Relaxed structures: GaScN2

In GaScN2, a fraction x of the N atoms was replaced by P. Every composition used one cell of 8 atoms with 4 of these sites, and the atoms and the lattice relaxed.

Ga2Sc2PN3 (I4/mmm), unstable to distortion according to a learned potential, relaxed in PBE (VASP):
{"group": "I4/mmm", "cell": {"a": 4.597, "c": 9.678}, "sites": [["Ga", "4c", 0, 0.5, 0], ["N", "2b", 0, 0, 0.5], ["N", "4d", 0, 0.5, 0.25], ["P", "2a", 0, 0, 0], ["Sc", "4e", 0, 0, 0.2759]]}

GaScP2 (P4/mmm), relaxed in PBE (VASP):
{"group": "P4/mmm", "cell": {"a": 3.691, "c": 5.424}, "sites": [["Ga", "1c", 0.5, 0.5, 0], ["P", "1a", 0, 0, 0], ["P", "1d", 0.5, 0.5, 0.5], ["Sc", "1b", 0, 0, 0.5]]}
